Ba5N2S2 (C2/m)

Ba5N2S2 was built from Sr5N2S2 (C2/m) by replacing Sr by Ba.

Structure relaxed by r2SCAN in our DFT code. Relaxed separately: the hybrid HSE06 (our DFT code), PBEsol (our DFT code) and the machine-learned potential SevenNet-0+D3(BJ).

Computing times, on virtual CPUs of a shared AMD EPYC server
Method | k-points | One run
r2SCAN (our DFT code) | 5×5×4 | 78 s on 1 CPU
PBEsol (our DFT code) | 5×5×4 | 34 s on 1 CPU
r2SCAN+SOC (our DFT code) | 5×5×4 | 56 s on 2 CPUs
mBEEF (VASP) | 5×5×4 | not given
DD-RSH-CAM (our DFT code) | 3×3×2 | 64 s on 1 CPU
HSE06 (our DFT code) | 3×3×2 | 46 s on 1 CPU
SevenNet-0+D3(BJ) | n/a | under 1 s on 1 CPU
One run is the wall time to compute the 9-atom cell from scratch, at fixed geometry with those k-points, plus any analysis of its bands, orbitals and charges, which differs between methods. One run of DD-RSH-CAM (our DFT code) leaves out the run for its permittivity. Semilocal runs correct the energies, forces and stresses of HSE06 (our DFT code) for a coarse k-mesh, and a single run's time leaves them out.

The formation energy's elemental references include the S8 molecule. The HSE06 k-mesh is coarse, which can put its gap about 0.05 eV off.

data_Ba5N2S2
_symmetry_space_group_name_H-M 'C2/m'
_symmetry_Int_Tables_number 12
_cell_length_a 14.759
_cell_length_b 5.222
_cell_length_c 8.403
_cell_angle_alpha 90
_cell_angle_beta 123.46
_cell_angle_gamma 90
loop_
_atom_site_label
_atom_site_fract_x
_atom_site_fract_y
_atom_site_fract_z
N1 0.1105 0 0.7993
S1 0.6191 0 0.2711
Ba1 0 0 0
Ba2 0.1232 0 0.5046
Ba3 0.3531 0 0.0895

Property | r2SCAN | HSE06 | PBEsol | SevenNet-0+D3(BJ)
Band gap (eV) | 0.92 | 1.46 | 0.70 | n/a
Formation energy (eV/atom) | −1.335 | −1.167 | −1.180 | −1.213
Volume per atom (Å³) | 30.01 | 29.87 | 28.72 | 30.38
Bulk modulus (GPa) | n/a | 40 | 41 | 37
Harmonic-mean electron mass (m_e) | 0.387 | 0.372 | 0.355 | n/a
Harmonic-mean hole mass (m_e) | 2.49 | 2.10 | 1.89 | n/a
Shear modulus (GPa) | n/a | 15 | 15 | 14
Debye temperature from elasticity (K) | n/a | 191 | 188 | 183

In r2SCAN the valence edge is mainly N p.

At 0 K, r2SCAN finds a vibration that is very soft or unstable, though PBEsol finds no imaginary vibration at the zone centre.